Relaxed structures: HfTaSi

The amount of Nb in HfTaSi was varied, by putting it in place of one Ta atom in cells of 36, 24 and 12 atoms. In each cell the atoms and the lattice relaxed.

Nb substituting for Ta in HfTaSi (Fmmm), 8.33% Nb, relaxed in PBE (VASP):
{"group": "Cmm2", "cell": {"a": 8.827, "b": 15.471, "c": 9.119}, "sites": [["Hf", "4d", 0.1614, 0, 0.5], ["Hf", "4d", 0.1616, 0.5, 0.9998], ["Hf", "8f", 0.1615, 0.1666, 0.0001], ["Hf", "8f", 0.1617, 0.333, 0.5003], ["Nb", "2b", 0, 0.5, 0.3419], ["Si", "4c", 0.25, 0.25, 0.25], ["Si", "4c", 0.25, 0.25, 0.7503], ["Si", "8f", 0.2496, 0.4167, 0.25], ["Si", "8f", 0.2499, 0.0833, 0.7499], ["Ta", "2a", 0, 0, 0.1575], ["Ta", "2a", 0, 0, 0.843], ["Ta", "2b", 0, 0.5, 0.6569], ["Ta", "4e", 0, 0.1666, 0.3428], ["Ta", "4e", 0, 0.1667, 0.6572], ["Ta", "4e", 0, 0.3329, 0.1568], ["Ta", "4e", 0, 0.3335, 0.8428]]}

Nb substituting for Ta in HfTaSi (Fmmm), 12.5% Nb, relaxed in PBE (VASP):
{"group": "Imm2", "cell": {"a": 8.819, "b": 10.323, "c": 9.121}, "sites": [["Hf", "4c", 0.1615, 0, 0.4999], ["Hf", "4c", 0.1617, 0.5, 0.5001], ["Hf", "8e", 0.1618, 0.2495, 0.9998], ["Nb", "2b", 0, 0.5, 0.1581], ["Si", "8e", 0.2496, 0.375, 0.2498], ["Si", "8e", 0.2498, 0.375, 0.75], ["Ta", "2a", 0, 0, 0.1572], ["Ta", "2a", 0, 0, 0.8425], ["Ta", "2b", 0, 0.5, 0.8432], ["Ta", "4d", 0, 0.2493, 0.3431], ["Ta", "4d", 0, 0.25, 0.6571]]}

Nb substituting for Ta in HfTaSi (Fmmm), 25% Nb, relaxed in PBE (VASP):
12
Lattice="-5.1654 0 0 0 -4.5647 -4.4094 0 -4.5647 4.4094" pbc="T T T"
Hf 0 -4.56 -2.977
Si -3.873 -2.281 -2.203
Si -1.292 -2.281 -2.203
Hf -2.583 -4.564 -1.429
Ta -2.583 -7.702 0
Ta 0 -5.994 0
Ta 0 -3.141 0
Nb -2.583 -1.436 0
Hf -2.583 -4.564 1.429
Si -3.873 -2.281 2.203
Si -1.292 -2.281 2.203
Hf 0 -4.56 2.977
